Relaxed structures: HoAgSe2

In HoAgSe2, every Se atom was replaced by S or Te. Each began in the structure of HoAgSe2, and the atoms and the lattice relaxed within its symmetry.

HoAgS2 (I41/amd), held on the lattice of HoAgSe2, spin-polarized, relaxed in PBEsol:
{"group": "I4_1/amd", "origin": 2, "cell": {"a": 5.6, "c": 11.733}, "sites": [["Ag", "4b", 0, 0.25, 0.375], ["Ho", "4a", 0, 0.25, 0.875], ["S", "8e", 0, 0.25, 0.1109]]}
